Trigonal TaSbBr from first principles

This crystal was derived from TaAsI (P3m1; itself made from VSe2 by substitution) by replacing As by Sb, then replacing I by Br.

We optimised the atoms and lattice with plane-wave PBE+D3(BJ) in GPAW, keeping the symmetry.

Computing times, on virtual CPUs of a shared server
Method | k-points | One run
PBE+D3(BJ) (GPAW) | 13×13×6 | 1.7 min on 2 CPUs
r2SCAN (GPAW) | 13×13×6 | 5.6 min on 2 CPUs
One run is the wall time to compute the 3-atom cell from scratch, at fixed geometry with those k-points, plus any analysis of its bands, orbitals and charges, which differs between methods.

The cell's proportions changed by 29% as it relaxed. A machine-learned potential finds that this structure, once disturbed, distorts and gains at least 52 meV per atom. The density of states is a broadened average over interpolated bands, and can be 20% or more from the value at the Fermi level itself. The orbitals' densities at the program's own Fermi level add up to more than the PBE+D3(BJ) density of states. Two such values in three are over 10% too low, and some by half. The formation energy's elemental references include the Br2 molecule. The Fermi velocity is from interpolated bands, which at times puts it 10 to 20% too low.

data_TaSbBr
_symmetry_space_group_name_H-M 'P3m1'
_symmetry_Int_Tables_number 156
_cell_length_a 3.219
_cell_length_b 3.219
_cell_length_c 7.64
_cell_angle_alpha 90
_cell_angle_beta 90
_cell_angle_gamma 120
loop_
_atom_site_label
_atom_site_fract_x
_atom_site_fract_y
_atom_site_fract_z
Sb1 0.3333 0.6667 0.2831
Br1 0.6667 0.3333 0.7344
Ta1 0 0 0.9825

Formation energy (eV/atom): PBE+D3(BJ) gives −0.253
Volume per atom (Å³): PBE+D3(BJ) gives 22.85
Density of states at E_F (states/eV per atom): PBE+D3(BJ) gives 0.47
Mean Fermi velocity (10⁵ m/s): PBE+D3(BJ) gives 5.0

It has no band gap in PBE+D3(BJ), and the states at the Fermi level are mainly Ta d.